Relaxed structures: NbPd3

Biaxial strain was applied to NbPd3 in the (001) plane. Positive strain is tensile. The atoms and the rest of the lattice relaxed, so that the only stress is the imposed one.

NbPd3 (I4/mmm), relaxed in LDA (GPAW):
{"group": "I4/mmm", "cell": {"a": 3.845, "c": 7.894}, "sites": [["Nb", "2a", 0, 0, 0], ["Pd", "2b", 0, 0, 0.5], ["Pd", "4d", 0, 0.5, 0.25]]}

NbPd3 (I4/mmm), relaxed in TM (VASP):
{"group": "I4/mmm", "cell": {"a": 3.891, "c": 7.989}, "sites": [["Nb", "2a", 0, 0, 0], ["Pd", "2b", 0, 0, 0.5], ["Pd", "4d", 0, 0.5, 0.25]]}

NbPd3 (I4/mmm), relaxed in SCAN (VASP):
{"group": "I4/mmm", "cell": {"a": 3.89, "c": 7.984}, "sites": [["Nb", "2a", 0, 0, 0], ["Pd", "2b", 0, 0, 0.5], ["Pd", "4d", 0, 0.5, 0.25]]}

NbPd3 (I4/mmm), -2.4% biaxial strain in the (001) plane, relaxed in r2SCAN (VASP):
{"group": "I4/mmm", "cell": {"a": 3.811, "c": 8.238}, "sites": [["Nb", "2a", 0, 0, 0], ["Pd", "2b", 0, 0, 0.5], ["Pd", "4d", 0, 0.5, 0.25]]}

NbPd3 (I4/mmm), -2.4% biaxial strain in the (001) plane, relaxed in PBEsol (VASP):
{"group": "I4/mmm", "cell": {"a": 3.783, "c": 8.165}, "sites": [["Nb", "2a", 0, 0, 0], ["Pd", "2b", 0, 0, 0.5], ["Pd", "4d", 0, 0.5, 0.25]]}

NbPd3 (I4/mmm), -2.4% biaxial strain in the (001) plane, relaxed in LDA (GPAW):
{"group": "I4/mmm", "cell": {"a": 3.753, "c": 8.104}, "sites": [["Nb", "2a", 0, 0, 0], ["Pd", "2b", 0, 0, 0.5], ["Pd", "4d", 0, 0.5, 0.25]]}

NbPd3 (I4/mmm), -2.4% biaxial strain in the (001) plane, relaxed in SCAN (VASP):
{"group": "I4/mmm", "cell": {"a": 3.797, "c": 8.19}, "sites": [["Nb", "2a", 0, 0, 0], ["Pd", "2b", 0, 0, 0.5], ["Pd", "4d", 0, 0.5, 0.25]]}

NbPd3 (I4/mmm), -1.2% biaxial strain in the (001) plane, relaxed in r2SCAN (VASP):
{"group": "I4/mmm", "cell": {"a": 3.858, "c": 8.134}, "sites": [["Nb", "2a", 0, 0, 0], ["Pd", "2b", 0, 0, 0.5], ["Pd", "4d", 0, 0.5, 0.25]]}

NbPd3 (I4/mmm), -1.2% biaxial strain in the (001) plane, relaxed in PBEsol (VASP):
{"group": "I4/mmm", "cell": {"a": 3.83, "c": 8.061}, "sites": [["Nb", "2a", 0, 0, 0], ["Pd", "2b", 0, 0, 0.5], ["Pd", "4d", 0, 0.5, 0.25]]}

NbPd3 (I4/mmm), -1.2% biaxial strain in the (001) plane, relaxed in LDA (GPAW):
{"group": "I4/mmm", "cell": {"a": 3.799, "c": 7.997}, "sites": [["Nb", "2a", 0, 0, 0], ["Pd", "2b", 0, 0, 0.5], ["Pd", "4d", 0, 0.5, 0.25]]}

NbPd3 (I4/mmm), -1.2% biaxial strain in the (001) plane, relaxed in SCAN (VASP):
{"group": "I4/mmm", "cell": {"a": 3.843, "c": 8.087}, "sites": [["Nb", "2a", 0, 0, 0], ["Pd", "2b", 0, 0, 0.5], ["Pd", "4d", 0, 0.5, 0.25]]}

NbPd3 (I4/mmm), +1.2% biaxial strain in the (001) plane, relaxed in r2SCAN (VASP):
{"group": "I4/mmm", "cell": {"a": 3.952, "c": 7.924}, "sites": [["Nb", "2a", 0, 0, 0], ["Pd", "2b", 0, 0, 0.5], ["Pd", "4d", 0, 0.5, 0.25]]}

NbPd3 (I4/mmm), +1.2% biaxial strain in the (001) plane, relaxed in PBEsol (VASP):
{"group": "I4/mmm", "cell": {"a": 3.923, "c": 7.856}, "sites": [["Nb", "2a", 0, 0, 0], ["Pd", "2b", 0, 0, 0.5], ["Pd", "4d", 0, 0.5, 0.25]]}

NbPd3 (I4/mmm), +1.2% biaxial strain in the (001) plane, relaxed in LDA (GPAW):
{"group": "I4/mmm", "cell": {"a": 3.891, "c": 7.79}, "sites": [["Nb", "2a", 0, 0, 0], ["Pd", "2b", 0, 0, 0.5], ["Pd", "4d", 0, 0.5, 0.25]]}

NbPd3 (I4/mmm), +1.2% biaxial strain in the (001) plane, relaxed in SCAN (VASP):
{"group": "I4/mmm", "cell": {"a": 3.937, "c": 7.882}, "sites": [["Nb", "2a", 0, 0, 0], ["Pd", "2b", 0, 0, 0.5], ["Pd", "4d", 0, 0.5, 0.25]]}

NbPd3 (I4/mmm), +2.4% biaxial strain in the (001) plane, relaxed in r2SCAN (VASP):
{"group": "I4/mmm", "cell": {"a": 3.999, "c": 7.817}, "sites": [["Nb", "2a", 0, 0, 0], ["Pd", "2b", 0, 0, 0.5], ["Pd", "4d", 0, 0.5, 0.25]]}

NbPd3 (I4/mmm), +2.4% biaxial strain in the (001) plane, relaxed in PBEsol (VASP):
{"group": "I4/mmm", "cell": {"a": 3.969, "c": 7.752}, "sites": [["Nb", "2a", 0, 0, 0], ["Pd", "2b", 0, 0, 0.5], ["Pd", "4d", 0, 0.5, 0.25]]}

NbPd3 (I4/mmm), +2.4% biaxial strain in the (001) plane, relaxed in LDA (GPAW):
{"group": "I4/mmm", "cell": {"a": 3.938, "c": 7.685}, "sites": [["Nb", "2a", 0, 0, 0], ["Pd", "2b", 0, 0, 0.5], ["Pd", "4d", 0, 0.5, 0.25]]}

NbPd3 (I4/mmm), +2.4% biaxial strain in the (001) plane, relaxed in TM (VASP):
{"group": "I4/mmm", "cell": {"a": 3.985, "c": 7.78}, "sites": [["Nb", "2a", 0, 0, 0], ["Pd", "2b", 0, 0, 0.5], ["Pd", "4d", 0, 0.5, 0.25]]}

NbPd3 (I4/mmm), +2.4% biaxial strain in the (001) plane, relaxed in SCAN (VASP):
{"group": "I4/mmm", "cell": {"a": 3.983, "c": 7.779}, "sites": [["Nb", "2a", 0, 0, 0], ["Pd", "2b", 0, 0, 0.5], ["Pd", "4d", 0, 0.5, 0.25]]}

NbPd3 (I4/mmm), +2.4% biaxial strain in the (001) plane, other dimensions held, relaxed in r2SCAN (VASP):
{"group": "I4/mmm", "cell": {"a": 3.999, "c": 8.029}, "sites": [["Nb", "2a", 0, 0, 0], ["Pd", "2b", 0, 0, 0.5], ["Pd", "4d", 0, 0.5, 0.25]]}

NbPd3 (I4/mmm), +2.4% biaxial strain in the (001) plane, other dimensions held, relaxed in PBEsol (VASP):
{"group": "I4/mmm", "cell": {"a": 3.969, "c": 7.959}, "sites": [["Nb", "2a", 0, 0, 0], ["Pd", "2b", 0, 0, 0.5], ["Pd", "4d", 0, 0.5, 0.25]]}

NbPd3 (I4/mmm), +2.4% biaxial strain in the (001) plane, other dimensions held, relaxed in LDA (GPAW):
{"group": "I4/mmm", "cell": {"a": 3.938, "c": 7.894}, "sites": [["Nb", "2a", 0, 0, 0], ["Pd", "2b", 0, 0, 0.5], ["Pd", "4d", 0, 0.5, 0.25]]}

NbPd3 (I4/mmm), +2.4% biaxial strain in the (001) plane, other dimensions held, relaxed in SCAN (VASP):
{"group": "I4/mmm", "cell": {"a": 3.983, "c": 7.984}, "sites": [["Nb", "2a", 0, 0, 0], ["Pd", "2b", 0, 0, 0.5], ["Pd", "4d", 0, 0.5, 0.25]]}
